Relaxed structures: NiTi

Biaxial strain was applied to NiTi in the (001) plane. Positive strain is tensile. The atoms and the rest of the lattice relaxed, so that the only stress is the imposed one.

NiTi (Cmcm), relaxed in LDA (VASP):
{"group": "Cmcm", "cell": {"a": 2.838, "b": 9.203, "c": 3.934}, "sites": [["Ni", "4c", 0, 0.4148, 0.25], ["Ti", "4c", 0, 0.1432, 0.25]]}

NiTi (Cmcm), relaxed in r2SCAN+rVV10 (our DFT code):
{"group": "Cmcm", "cell": {"a": 2.885, "b": 9.346, "c": 3.973}, "sites": [["Ni", "4c", 0, 0.4148, 0.75], ["Ti", "4c", 0, 0.1426, 0.75]]}

NiTi (Cmcm), relaxed in TM (VASP):
{"group": "Cmcm", "cell": {"a": 2.875, "b": 9.341, "c": 3.999}, "sites": [["Ni", "4c", 0, 0.416, 0.75], ["Ti", "4c", 0, 0.1439, 0.75]]}

NiTi (Cmcm), relaxed in HSE06 (our DFT code):
{"group": "Cmcm", "cell": {"a": 2.883, "b": 9.339, "c": 3.99}, "sites": [["Ni", "4c", 0, 0.4146, 0.75], ["Ti", "4c", 0, 0.1415, 0.75]]}

NiTi (Cmcm), relaxed in HSEsol (our DFT code):
{"group": "Cmcm", "cell": {"a": 2.854, "b": 9.256, "c": 3.955}, "sites": [["Ni", "4c", 0, 0.4147, 0.25], ["Ti", "4c", 0, 0.1415, 0.25]]}

NiTi (Cmcm), -0.5% biaxial strain in the (001) plane, relaxed in r2SCAN (our DFT code):
{"group": "Cmcm", "cell": {"a": 2.883, "b": 9.327, "c": 4.002}, "sites": [["Ni", "4c", 0, 0.4149, 0.75], ["Ti", "4c", 0, 0.1425, 0.75]]}

NiTi (Cmcm), -0.5% biaxial strain in the (001) plane, relaxed in PBEsol (our DFT code):
{"group": "Cmcm", "cell": {"a": 2.861, "b": 9.248, "c": 3.996}, "sites": [["Ni", "4c", 0, 0.4152, 0.75], ["Ti", "4c", 0, 0.1435, 0.75]]}

NiTi (Cmcm), -0.5% biaxial strain in the (001) plane, relaxed in LDA (VASP):
{"group": "Cmcm", "cell": {"a": 2.824, "b": 9.157, "c": 3.956}, "sites": [["Ni", "4c", 0, 0.4149, 0.25], ["Ti", "4c", 0, 0.1435, 0.25]]}

NiTi (Cmcm), -0.5% biaxial strain in the (001) plane, relaxed in r2SCAN+rVV10 (our DFT code):
{"group": "Cmcm", "cell": {"a": 2.87, "b": 9.299, "c": 3.995}, "sites": [["Ni", "4c", 0, 0.4148, 0.75], ["Ti", "4c", 0, 0.1428, 0.75]]}

NiTi (Cmcm), -0.5% biaxial strain in the (001) plane, relaxed in TM (VASP):
{"group": "Cmcm", "cell": {"a": 2.862, "b": 9.299, "c": 4.015}, "sites": [["Ni", "4c", 0, 0.4161, 0.25], ["Ti", "4c", 0, 0.1442, 0.25]]}

NiTi (Cmcm), -0.5% biaxial strain in the (001) plane, relaxed in HSE06 (our DFT code):
{"group": "Cmcm", "cell": {"a": 2.867, "b": 9.295, "c": 4.012}, "sites": [["Ni", "4c", 0, 0.4147, 0.75], ["Ti", "4c", 0, 0.1417, 0.75]]}

NiTi (Cmcm), -0.5% biaxial strain in the (001) plane, relaxed in HSEsol (our DFT code):
{"group": "Cmcm", "cell": {"a": 2.839, "b": 9.212, "c": 3.977}, "sites": [["Ni", "4c", 0, 0.4147, 0.75], ["Ti", "4c", 0, 0.1417, 0.75]]}

NiTi (Cmcm), -1% biaxial strain in the (001) plane, relaxed in r2SCAN (our DFT code):
{"group": "Cmcm", "cell": {"a": 2.869, "b": 9.28, "c": 4.024}, "sites": [["Ni", "4c", 0, 0.4149, 0.75], ["Ti", "4c", 0, 0.1428, 0.75]]}

NiTi (Cmcm), -1% biaxial strain in the (001) plane, relaxed in PBEsol (our DFT code):
{"group": "Cmcm", "cell": {"a": 2.847, "b": 9.202, "c": 4.017}, "sites": [["Ni", "4c", 0, 0.4153, 0.75], ["Ti", "4c", 0, 0.1437, 0.75]]}

NiTi (Cmcm), -1% biaxial strain in the (001) plane, relaxed in LDA (VASP):
{"group": "Cmcm", "cell": {"a": 2.809, "b": 9.111, "c": 3.978}, "sites": [["Ni", "4c", 0, 0.415, 0.75], ["Ti", "4c", 0, 0.1439, 0.75]]}

NiTi (Cmcm), -1% biaxial strain in the (001) plane, relaxed in r2SCAN+rVV10 (our DFT code):
{"group": "Cmcm", "cell": {"a": 2.856, "b": 9.253, "c": 4.017}, "sites": [["Ni", "4c", 0, 0.4148, 0.75], ["Ti", "4c", 0, 0.143, 0.75]]}

NiTi (Cmcm), -1% biaxial strain in the (001) plane, relaxed in TM (VASP):
{"group": "Cmcm", "cell": {"a": 2.848, "b": 9.252, "c": 4.038}, "sites": [["Ni", "4c", 0, 0.4161, 0.75], ["Ti", "4c", 0, 0.1444, 0.75]]}

NiTi (Cmcm), -1% biaxial strain in the (001) plane, relaxed in HSE06 (our DFT code):
{"group": "Cmcm", "cell": {"a": 2.853, "b": 9.248, "c": 4.032}, "sites": [["Ni", "4c", 0, 0.4147, 0.25], ["Ti", "4c", 0, 0.1418, 0.25]]}

NiTi (Cmcm), -1% biaxial strain in the (001) plane, relaxed in HSEsol (our DFT code):
{"group": "Cmcm", "cell": {"a": 2.824, "b": 9.166, "c": 3.997}, "sites": [["Ni", "4c", 0, 0.4147, 0.25], ["Ti", "4c", 0, 0.1418, 0.25]]}

NiTi (Cmcm), -1.5% biaxial strain in the (001) plane, relaxed in r2SCAN (our DFT code):
{"group": "Cmcm", "cell": {"a": 2.854, "b": 9.233, "c": 4.046}, "sites": [["Ni", "4c", 0, 0.4149, 0.25], ["Ti", "4c", 0, 0.143, 0.25]]}

NiTi (Cmcm), -1.5% biaxial strain in the (001) plane, relaxed in PBEsol (our DFT code):
{"group": "Cmcm", "cell": {"a": 2.832, "b": 9.155, "c": 4.039}, "sites": [["Ni", "4c", 0, 0.4153, 0.75], ["Ti", "4c", 0, 0.1441, 0.75]]}

NiTi (Cmcm), -1.5% biaxial strain in the (001) plane, relaxed in LDA (VASP):
{"group": "Cmcm", "cell": {"a": 2.795, "b": 9.065, "c": 4.0}, "sites": [["Ni", "4c", 0, 0.415, 0.25], ["Ti", "4c", 0, 0.1442, 0.25]]}

NiTi (Cmcm), -1.5% biaxial strain in the (001) plane, relaxed in r2SCAN+rVV10 (our DFT code):
{"group": "Cmcm", "cell": {"a": 2.842, "b": 9.206, "c": 4.038}, "sites": [["Ni", "4c", 0, 0.4148, 0.25], ["Ti", "4c", 0, 0.1432, 0.25]]}

NiTi (Cmcm), -1.5% biaxial strain in the (001) plane, relaxed in TM (VASP):
{"group": "Cmcm", "cell": {"a": 2.833, "b": 9.205, "c": 4.058}, "sites": [["Ni", "4c", 0, 0.4157, 0.25], ["Ti", "4c", 0, 0.1446, 0.25]]}

NiTi (Cmcm), -1.5% biaxial strain in the (001) plane, relaxed in HSE06 (our DFT code):
{"group": "Cmcm", "cell": {"a": 2.839, "b": 9.201, "c": 4.052}, "sites": [["Ni", "4c", 0, 0.4147, 0.25], ["Ti", "4c", 0, 0.142, 0.25]]}

NiTi (Cmcm), -1.5% biaxial strain in the (001) plane, relaxed in HSEsol (our DFT code):
{"group": "Cmcm", "cell": {"a": 2.81, "b": 9.119, "c": 4.017}, "sites": [["Ni", "4c", 0, 0.4148, 0.75], ["Ti", "4c", 0, 0.142, 0.75]]}

NiTi (Cmcm), -1.5% biaxial strain in the (001) plane, other dimensions held, relaxed in r2SCAN (our DFT code):
{"group": "Cmcm", "cell": {"a": 2.854, "b": 9.233, "c": 3.98}, "sites": [["Ni", "4c", 0, 0.4146, 0.25], ["Ti", "4c", 0, 0.1431, 0.25]]}

NiTi (Cmcm), -1.5% biaxial strain in the (001) plane, other dimensions held, relaxed in PBEsol (our DFT code):
{"group": "Cmcm", "cell": {"a": 2.832, "b": 9.155, "c": 3.974}, "sites": [["Ni", "4c", 0, 0.415, 0.75], ["Ti", "4c", 0, 0.1441, 0.75]]}

NiTi (Cmcm), -1.5% biaxial strain in the (001) plane, other dimensions held, relaxed in LDA (VASP):
{"group": "Cmcm", "cell": {"a": 2.795, "b": 9.065, "c": 3.934}, "sites": [["Ni", "4c", 0, 0.4147, 0.25], ["Ti", "4c", 0, 0.1442, 0.25]]}

NiTi (Cmcm), -1.5% biaxial strain in the (001) plane, other dimensions held, relaxed in r2SCAN+rVV10 (our DFT code):
{"group": "Cmcm", "cell": {"a": 2.842, "b": 9.206, "c": 3.973}, "sites": [["Ni", "4c", 0, 0.4146, 0.25], ["Ti", "4c", 0, 0.1434, 0.25]]}

NiTi (Cmcm), -1.5% biaxial strain in the (001) plane, other dimensions held, relaxed in TM (VASP):
{"group": "Cmcm", "cell": {"a": 2.833, "b": 9.205, "c": 4.0}, "sites": [["Ni", "4c", 0, 0.4155, 0.25], ["Ti", "4c", 0, 0.1447, 0.25]]}

NiTi (Cmcm), -1.5% biaxial strain in the (001) plane, other dimensions held, relaxed in HSE06 (our DFT code):
{"group": "Cmcm", "cell": {"a": 2.839, "b": 9.201, "c": 3.99}, "sites": [["Ni", "4c", 0, 0.4144, 0.25], ["Ti", "4c", 0, 0.1423, 0.25]]}

NiTi (Cmcm), -1.5% biaxial strain in the (001) plane, other dimensions held, relaxed in HSEsol (our DFT code):
{"group": "Cmcm", "cell": {"a": 2.81, "b": 9.119, "c": 3.956}, "sites": [["Ni", "4c", 0, 0.4144, 0.75], ["Ti", "4c", 0, 0.1423, 0.75]]}
